Trigonal Rb2ZnPtCl6 from first principles

This crystal was built from RbNiCl3 (P63/mmc) by replacing 50% of the Ni by Zn in an ordered pattern, then replacing Ni by Pt.

Structure relaxed by r2SCAN in the program VASP. Relaxed separately: PBEsol (VASP) and the machine-learned potential SevenNet-l3i5.

Computing times, on virtual CPUs of a shared Intel Xeon server
Method | k-points | One run
r2SCAN (VASP) | 5×5×5 | not given
r2SCAN (GPAW) | 5×5×5 | 8 min on 8 CPUs
PBEsol (VASP) | 5×5×5 | not given
rSCAN (VASP) | 5×5×5 | not given
HSE06 (VASP) | 3×3×3 | not given
SevenNet-l3i5 | n/a | under 1 s on 1 CPU
One run is the wall time to compute the 10-atom cell from scratch, at fixed geometry with those k-points, plus any analysis of its bands, orbitals and charges, which differs between methods.

The density of states is a broadened average over interpolated bands, and can be 20% or more from the value at the Fermi level itself. A review of the runs doubts the band gap, density of states and formation energy, as a missing or small moment may come from starting with too little spin, or none.

data_Rb2ZnPtCl6
_symmetry_space_group_name_H-M 'P-3m1'
_symmetry_Int_Tables_number 164
_cell_length_a 6.991
_cell_length_b 6.991
_cell_length_c 6.098
_cell_angle_alpha 90
_cell_angle_beta 90
_cell_angle_gamma 120
loop_
_atom_site_label
_atom_site_fract_x
_atom_site_fract_y
_atom_site_fract_z
Cl1 0.1638 0.3276 0.2567
Zn1 0 0 0.5
Pt1 0 0 0
Rb1 0.6667 0.3333 0.2335

Property | Method and value
Formation energy (eV/atom) | r2SCAN gives −1.333, PBEsol gives −1.158, SevenNet-l3i5 gives −1.266
Volume per atom (Å³) | r2SCAN gives 25.81, PBEsol gives 24.98, SevenNet-l3i5 gives 26.87
Bulk modulus (GPa) | SevenNet-l3i5 gives 17
Density of states at E_F (states/eV per atom) | r2SCAN gives 0.77, PBEsol gives 0.69

It has no band gap in r2SCAN, and the states at the Fermi level are mainly Pt d and Cl p.

At 0 K, SevenNet-l3i5 finds no imaginary vibration in a supercell of 80 atoms.